Relaxed structures: TaAsP

One point defect at a time was put into TaAsP: P-on-As antisite; Ta vacancy; As-on-Ta antisite. The perfect cell has 36 atoms. Its lattice was held, and the atoms relaxed.

TaAsP (C2/m), relaxed in r2SCAN:
{"group": "C2/m", "cell": {"a": 9.161, "b": 3.376, "c": 7.618, "beta": 120.51}, "sites": [["As", "4i", 0.095, 0.5, 0.8934], ["P", "4i", 0.1317, 0, 0.5269], ["Ta", "4i", 0.1636, 0, 0.2085]]}

TaAsP (C2/m), relaxed in PBEsol:
{"group": "C2/m", "cell": {"a": 9.132, "b": 3.326, "c": 7.562, "beta": 120.39}, "sites": [["As", "4i", 0.0945, 0.5, 0.8901], ["P", "4i", 0.1322, 0, 0.526], ["Ta", "4i", 0.1633, 0, 0.2078]]}

A neutral P-on-As antisite in TaAsP (C2/m), 36-atom cell, relaxed in r2SCAN (doubtful: the result may have an error that comes from the set-up or the analysis):
36
Lattice="-0.7603 5.0643 -6.5578 -0.7603 -5.0643 -6.5578 -9.1603 0 0.0669" pbc="T T T"
As -7.378 0 -12.375
Ta -9.981 0 -11.689
P -9.117 -1.689 -9.958
P -4.548 0 -9.977
P -9.117 1.689 -9.958
P -2.331 0 -9.652
P -6.917 -1.687 -9.617
P -6.917 1.687 -9.617
Ta -6.039 -3.376 -7.89
Ta -1.444 -1.665 -7.914
Ta -6.087 0 -7.876
Ta -1.444 1.665 -7.914
Ta -6.039 3.376 -7.89
As -8.639 -3.375 -7.203
As -4.067 -1.682 -7.238
P -8.68 0 -7.152
As -4.067 1.682 -7.238
As -8.639 3.375 -7.203
As -2.036 -3.372 -5.854
As -2.036 3.372 -5.854
As -6.621 -1.687 -5.817
As -2.035 0 -5.844
As -6.621 1.687 -5.817
Ta -4.641 -3.373 -5.158
Ta -4.635 0 -5.164
Ta -4.641 3.373 -5.158
Ta -9.213 -1.674 -5.143
Ta -9.213 1.674 -5.143
P -3.764 -1.687 -3.432
P -8.347 0 -3.4
P -3.764 1.687 -3.432
P -1.554 -1.696 -3.096
P -6.14 0 -3.064
P -1.554 1.696 -3.096
Ta -0.697 0 -1.368
As -3.298 0 -0.672

A neutral P-on-As antisite in TaAsP (C2/m), 36-atom cell, relaxed in PBEsol (doubtful: the result may have an error that comes from the set-up or the analysis):
36
Lattice="-0.7731 4.9884 -6.5193 -0.7731 -4.9884 -6.5193 -9.1314 0 0.0453" pbc="T T T"
As -7.393 0 -12.296
Ta -9.977 0 -11.646
P -9.12 -1.663 -9.913
P -4.568 0 -9.919
P -9.12 1.663 -9.913
P -6.909 -1.66 -9.581
P -2.338 0 -9.606
P -6.909 1.66 -9.581
Ta -6.037 -3.324 -7.852
Ta -1.457 -1.639 -7.864
Ta -1.457 1.639 -7.864
Ta -6.037 3.324 -7.852
Ta -6.088 0 -7.835
As -8.619 -3.324 -7.202
As -4.061 -1.655 -7.224
As -4.061 1.655 -7.224
As -8.619 3.324 -7.202
P -8.659 0 -7.144
As -2.052 -3.321 -5.803
As -6.622 -1.663 -5.775
As -2.052 0 -5.789
As -6.622 1.663 -5.775
As -2.052 3.321 -5.803
Ta -4.638 -3.324 -5.143
Ta -9.195 -1.649 -5.137
Ta -4.633 0 -5.147
Ta -9.195 1.649 -5.137
Ta -4.638 3.324 -5.143
P -3.768 -1.664 -3.414
P -8.338 0 -3.392
P -3.768 1.664 -3.414
P -1.546 -1.673 -3.086
P -6.12 0 -3.064
P -1.546 1.673 -3.086
Ta -0.698 0 -1.357
As -3.281 0 -0.699

A neutral Ta vacancy in TaAsP (C2/m), 36-atom cell, relaxed in r2SCAN:
35
Lattice="-0.7603 5.0643 -6.5578 -0.7603 -5.0643 -6.5578 -9.1603 0 0.0669" pbc="T T T"
As -7.42 0 -12.343
P -4.563 0 -9.973
P -9.082 -1.883 -9.908
P -9.082 1.883 -9.908
P -2.368 0 -9.658
P -6.893 -1.68 -9.621
P -6.893 1.68 -9.621
Ta -1.472 -1.643 -7.991
Ta -1.472 1.643 -7.991
Ta -6.054 -3.373 -7.888
Ta -6.051 0 -7.883
Ta -6.054 3.373 -7.888
As -8.672 -3.366 -7.276
As -8.672 3.366 -7.276
As -4.031 -1.713 -7.201
As -8.636 0 -7.233
As -4.031 1.713 -7.201
As -2.057 0 -5.89
As -1.985 -3.396 -5.808
As -6.615 -1.695 -5.815
As -6.615 1.695 -5.815
As -1.985 3.396 -5.808
Ta -4.627 -3.395 -5.159
Ta -4.642 0 -5.158
Ta -4.627 3.395 -5.159
Ta -9.22 -1.663 -5.142
Ta -9.22 1.663 -5.142
P -3.775 -1.698 -3.428
P -8.37 0 -3.372
P -3.775 1.698 -3.428
P -1.57 -1.667 -3.084
P -6.151 0 -3.053
P -1.57 1.667 -3.084
Ta -0.694 0 -1.314
As -3.334 0 -0.668

A neutral Ta vacancy in TaAsP (C2/m), 36-atom cell, relaxed in PBEsol:
35
Lattice="-0.7731 4.9884 -6.5193 -0.7731 -4.9884 -6.5193 -9.1314 0 0.0453" pbc="T T T"
As -7.445 0 -12.25
P -9.088 -1.824 -9.883
P -4.582 0 -9.912
P -9.088 1.824 -9.883
P -6.884 -1.651 -9.584
P -2.37 0 -9.635
P -6.884 1.651 -9.584
Ta -1.484 -1.621 -7.943
Ta -1.484 1.621 -7.943
Ta -6.056 -3.321 -7.845
Ta -6.047 0 -7.836
Ta -6.056 3.321 -7.845
As -8.655 -3.318 -7.268
As -8.655 3.318 -7.268
As -4.031 -1.685 -7.189
As -8.617 0 -7.228
As -4.031 1.685 -7.189
As -6.616 -1.67 -5.768
As -2.071 0 -5.84
As -6.616 1.67 -5.768
As -1.986 -3.374 -5.735
As -1.986 3.374 -5.735
Ta -4.623 -3.347 -5.145
Ta -9.202 -1.639 -5.138
Ta -4.64 0 -5.138
Ta -9.202 1.639 -5.138
Ta -4.623 3.347 -5.145
P -3.782 -1.677 -3.409
P -8.358 0 -3.372
P -3.782 1.677 -3.409
P -1.566 -1.641 -3.078
P -6.134 0 -3.053
P -1.566 1.641 -3.078
Ta -0.7 0 -1.313
As -3.316 0 -0.696

A neutral As-on-Ta antisite in TaAsP (C2/m), 36-atom cell, relaxed in r2SCAN:
36
Lattice="-0.7603 5.0643 -6.5578 -0.7603 -5.0643 -6.5578 -9.1603 0 0.0669" pbc="T T T"
As -7.32 0 -12.397
As -9.498 0 -11.157
P -4.589 0 -10.008
P -9.033 -1.861 -9.892
P -9.033 1.861 -9.892
P -6.857 -1.712 -9.605
P -2.454 0 -9.561
P -6.857 1.712 -9.605
Ta -1.502 -1.666 -7.991
Ta -1.502 1.666 -7.991
Ta -6.062 -3.388 -7.893
Ta -6.074 0 -7.89
Ta -6.062 3.388 -7.893
As -8.688 -3.365 -7.263
As -8.669 0 -7.252
As -8.688 3.365 -7.263
As -4.063 -1.706 -7.218
As -4.063 1.706 -7.218
As -2.038 -3.361 -5.902
As -2.076 0 -5.906
As -2.038 3.361 -5.902
As -6.642 -1.693 -5.828
As -6.642 1.693 -5.828
Ta -4.644 -3.361 -5.174
Ta -9.248 -1.645 -5.166
Ta -4.666 0 -5.18
Ta -9.248 1.645 -5.166
Ta -4.644 3.361 -5.174
P -3.787 -1.678 -3.442
P -8.373 0 -3.408
P -3.787 1.678 -3.442
P -1.598 -1.653 -3.123
P -6.169 0 -3.076
P -1.598 1.653 -3.123
Ta -0.722 0 -1.369
As -3.325 0 -0.675

A neutral As-on-Ta antisite in TaAsP (C2/m), 36-atom cell, relaxed in PBEsol:
36
Lattice="-0.7731 4.9884 -6.5193 -0.7731 -4.9884 -6.5193 -9.1314 0 0.0453" pbc="T T T"
As -7.336 0 -12.325
As -9.568 0 -11.177
P -4.625 0 -9.936
P -9.041 -1.848 -9.842
P -9.041 1.848 -9.842
P -6.852 -1.678 -9.578
P -6.852 1.678 -9.578
P -2.468 0 -9.542
Ta -6.056 -3.333 -7.854
Ta -1.513 -1.642 -7.936
Ta -1.513 1.642 -7.936
Ta -6.056 3.333 -7.854
Ta -6.078 0 -7.845
As -8.659 -3.318 -7.256
As -8.659 3.318 -7.256
As -4.06 -1.675 -7.209
As -8.651 0 -7.249
As -4.06 1.675 -7.209
As -2.047 -3.326 -5.825
As -6.639 -1.668 -5.782
As -2.091 0 -5.849
As -6.639 1.668 -5.782
As -2.047 3.326 -5.825
Ta -4.64 -3.314 -5.162
Ta -9.224 -1.623 -5.155
Ta -4.658 0 -5.162
Ta -9.224 1.623 -5.155
Ta -4.64 3.314 -5.162
P -3.79 -1.657 -3.424
P -8.358 0 -3.396
P -3.79 1.657 -3.424
P -1.585 -1.629 -3.11
P -6.14 0 -3.077
P -1.585 1.629 -3.11
Ta -0.715 0 -1.352
As -3.301 0 -0.704
